Relaxed structures: MgAl2O4

The crystal structure of MgAl2O4 was changed from Imma to R3m or Fd-3m. The composition was held, and the atoms and the lattice relaxed within each structure's symmetry.

MgAl2O4 (R3m), relaxed in PBEsol (VASP):
{"group": "R3m", "cell": {"a": 5.704, "c": 14.091}, "sites": [["Al", "3a", 0, 0, 0.6199], ["Al", "9b", 0.171, 0.3421, 0.8323], ["Mg", "3a", 0, 0, 0.0014], ["Mg", "3a", 0, 0, 0.3782], ["O", "3a", 0, 0, 0.2401], ["O", "3a", 0, 0, 0.7543], ["O", "9b", 0.0269, 0.5134, 0.7607], ["O", "9b", 0.1734, 0.3468, 0.5757]]}
